Relaxed structures: TaPt2S2Se4

One point defect at a time was put into TaPt2S2Se4: S vacancy (next to 2 Pt and 1 Ta); S-on-Se antisite (site 3 of 4); Pt vacancy (next to 1 S and 5 Se). The perfect cell has 27 atoms. Its lattice was held, and the atoms relaxed.

TaPt2S2Se4 (Cm), relaxed in rVV10:
{"group": "Cm", "cell": {"a": 12.959, "b": 3.658, "c": 8.382, "beta": 103.71}, "sites": [["Pt", "2a", 0.1647, 0.5, 0.3294], ["Pt", "2a", 0.346, 0, 0.7008], ["S", "2a", 0.0354, 0, 0.2833], ["S", "2a", 0.3532, 0, 0.0008], ["Se", "2a", 0.1322, 0.5, 0.017], ["Se", "2a", 0.1976, 0.5, 0.6477], ["Se", "2a", 0.3049, 0, 0.3782], ["Se", "2a", 0.491, 0.5, 0.6749], ["Ta", "2a", 0.4749, 0.5, 0.9681]]}

A neutral S vacancy (next to 2 Pt and 1 Ta) in TaPt2S2Se4 (Cm), 27-atom cell, relaxed in r2SCAN+D3(BJ):
26
Lattice="2.0457 0 -8.057 6.4726 -5.3728 -0.0966 -6.4726 -5.3728 0.0966" pbc="T T T"
S 3.792 -9.064 -8.069
S 3.792 -1.681 -8.069
S 3.968 -5.373 -7.96
Ta 2.326 -7.175 -7.873
Ta 2.326 -3.571 -7.873
Ta -4.481 -5.373 -7.579
Pt 3.407 -8.958 -5.687
Pt 3.407 -1.787 -5.687
Se 1.71 -7.117 -5.468
Pt 3.588 -5.373 -5.534
Se 7.643 -5.373 -5.458
Se 1.71 -3.628 -5.468
Se -1.392 -5.373 -5.261
Se 5.387 -7.087 -5.152
Se 5.387 -3.658 -5.152
Se -3.187 -7.096 -3.102
Se -3.187 -3.649 -3.102
Se 3.47 -5.373 -3.035
Pt -1.443 -5.373 -2.715
Pt -1.406 -8.963 -2.59
Pt -1.406 -1.783 -2.59
S 0.127 -7.156 -2.32
S 0.127 -3.589 -2.32
Se -1.628 -5.373 -0.223
Se -1.737 -8.927 -0.146
Se -1.737 -1.819 -0.146

A neutral S vacancy (next to 2 Pt and 1 Ta) in TaPt2S2Se4 (Cm), 27-atom cell, relaxed in rVV10:
26
Lattice="1.9564 0 -8.1503 6.4797 -5.4872 -0.0241 -6.4797 -5.4872 0.0241" pbc="T T T"
S 3.909 -5.487 -8.142
Ta 2.272 -7.312 -7.929
Ta 2.272 -3.662 -7.929
Ta -4.528 -5.487 -7.752
Pt 3.342 -9.147 -5.719
Pt 3.498 -5.487 -5.678
Pt 3.342 -1.827 -5.719
Se 1.558 -7.284 -5.516
Se 1.558 -3.691 -5.516
Se 7.647 -5.487 -5.444
Se -1.408 -5.487 -5.338
Se 5.324 -7.291 -5.208
Se 5.324 -3.684 -5.208
Se -3.259 -7.249 -3.132
Se 3.402 -5.487 -3.071
Se -3.259 -3.725 -3.132
Pt -1.446 -9.156 -2.655
Pt -1.476 -5.487 -2.726
Pt -1.446 -1.818 -2.655
S 0.114 -7.32 -2.328
S 0.114 -3.654 -2.328
Se -1.724 -9.132 -0.155
Se -1.644 -5.487 -0.179
Se -1.724 -1.843 -0.155
S 1.787 -9.244 -0.014
S 1.787 -1.73 -0.014

A neutral S-on-Se antisite (site 3 of 4) in TaPt2S2Se4 (Cm), 27-atom cell, relaxed in r2SCAN+D3(BJ):
27
Lattice="2.0457 0 -8.057 6.4726 -5.3728 -0.0966 -6.4726 -5.3728 0.0966" pbc="T T T"
S 3.967 -5.373 -8.08
S 3.888 -9.004 -7.965
S 3.888 -1.742 -7.965
Ta 2.319 -7.159 -7.832
Ta 2.319 -3.586 -7.832
Ta -4.309 -5.373 -7.627
Pt 3.555 -5.373 -5.713
Pt 3.388 -8.981 -5.603
Pt 3.388 -1.764 -5.603
Se 1.626 -7.156 -5.467
Se 7.732 -5.373 -5.491
Se 1.626 -3.59 -5.467
Se 5.365 -7.181 -5.272
Se 5.365 -3.565 -5.272
S -1.54 -5.373 -5.127
Se 3.403 -5.373 -3.179
Se -3.153 -7.202 -3.006
Se -3.153 -3.544 -3.006
Pt -1.41 -8.951 -2.657
Pt -1.498 -5.373 -2.669
Pt -1.41 -1.794 -2.657
S 0.106 -7.132 -2.313
S 6.601 -5.373 -2.315
S 0.106 -3.614 -2.313
Se -1.687 -8.922 -0.171
Se -1.638 -5.373 -0.181
Se -1.687 -1.824 -0.171

A neutral S-on-Se antisite (site 3 of 4) in TaPt2S2Se4 (Cm), 27-atom cell, relaxed in rVV10:
27
Lattice="1.9564 0 -8.1503 6.4797 -5.4872 -0.0241 -6.4797 -5.4872 0.0241" pbc="T T T"
S 3.843 -9.183 -8.103
S 3.843 -1.792 -8.103
Ta 2.257 -7.313 -7.916
Ta 2.257 -3.661 -7.916
Ta -4.345 -5.487 -7.811
Pt 3.47 -5.487 -5.78
Pt 3.332 -9.175 -5.668
Pt 3.332 -1.8 -5.668
Se 1.514 -7.315 -5.522
Se 7.711 -5.487 -5.488
Se 1.514 -3.659 -5.522
Se 5.298 -7.343 -5.296
Se 5.298 -3.631 -5.296
S -1.565 -5.487 -5.226
Se 3.324 -5.487 -3.157
Se -3.228 -7.35 -3.056
Se -3.228 -3.624 -3.056
Pt -1.458 -9.142 -2.691
Pt -1.534 -5.487 -2.7
Pt -1.458 -1.832 -2.691
S 0.093 -7.289 -2.334
S 6.595 -5.487 -2.287
S 0.093 -3.685 -2.334
Se -1.654 -5.487 -0.155
Se -1.689 -9.121 -0.148
S 1.944 -5.487 -0.056
Se -1.689 -1.854 -0.148

A neutral Pt vacancy (next to 1 S and 5 Se) in TaPt2S2Se4 (Cm), 27-atom cell, relaxed in r2SCAN+D3(BJ):
26
Lattice="2.0457 0 -8.057 6.4726 -5.3728 -0.0966 -6.4726 -5.3728 0.0966" pbc="T T T"
S 3.899 -8.978 -8.015
S 3.881 -5.373 -8.045
S 3.899 -1.767 -8.015
Ta 2.328 -7.143 -7.833
Ta 2.328 -3.603 -7.833
Ta -4.258 -5.373 -7.71
Pt 3.459 -8.902 -5.612
Pt 3.459 -1.843 -5.612
Se 1.684 -7.086 -5.494
Se 1.684 -3.66 -5.494
Se -4.902 -5.373 -5.346
Se 5.225 -7.158 -5.23
Se -1.327 -5.373 -5.179
Se 5.225 -3.588 -5.23
Se -3.158 -7.195 -3.029
Se 3.297 -5.373 -2.969
Se -3.158 -3.551 -3.029
Pt 4.992 -7.154 -2.74
Pt -1.496 -5.373 -2.657
Pt 4.992 -3.592 -2.74
S 6.541 -5.373 -2.383
S 0.082 -7.143 -2.321
S 0.082 -3.603 -2.321
Se -1.669 -5.373 -0.175
Se -1.679 -8.94 -0.134
Se -1.679 -1.806 -0.134

A neutral Pt vacancy (next to 1 S and 5 Se) in TaPt2S2Se4 (Cm), 27-atom cell, relaxed in rVV10:
26
Lattice="1.9564 0 -8.1503 6.4797 -5.4872 -0.0241 -6.4797 -5.4872 0.0241" pbc="T T T"
S 3.809 -9.171 -8.121
S 3.798 -5.487 -8.135
S 3.809 -1.804 -8.121
Ta 2.238 -7.304 -7.927
Ta 2.238 -3.671 -7.927
Ta -4.357 -5.487 -7.772
Pt 3.398 -9.052 -5.707
Pt 3.398 -1.923 -5.707
Se 1.587 -7.212 -5.544
Se 7.733 -5.487 -5.452
Se 1.587 -3.763 -5.544
Se 5.287 -7.138 -5.255
Se -1.407 -5.487 -5.337
Se 5.287 -3.837 -5.255
Se -3.194 -7.364 -3.137
Se -3.194 -3.61 -3.137
Se 3.259 -5.487 -2.95
Pt -1.471 -9.171 -2.686
Pt -1.511 -5.487 -2.743
Pt -1.471 -1.803 -2.686
S 0.091 -7.298 -2.359
S 0.091 -3.676 -2.359
S 6.575 -5.487 -2.244
Se -1.696 -5.487 -0.203
Se -1.712 -9.127 -0.128
Se -1.712 -1.847 -0.128
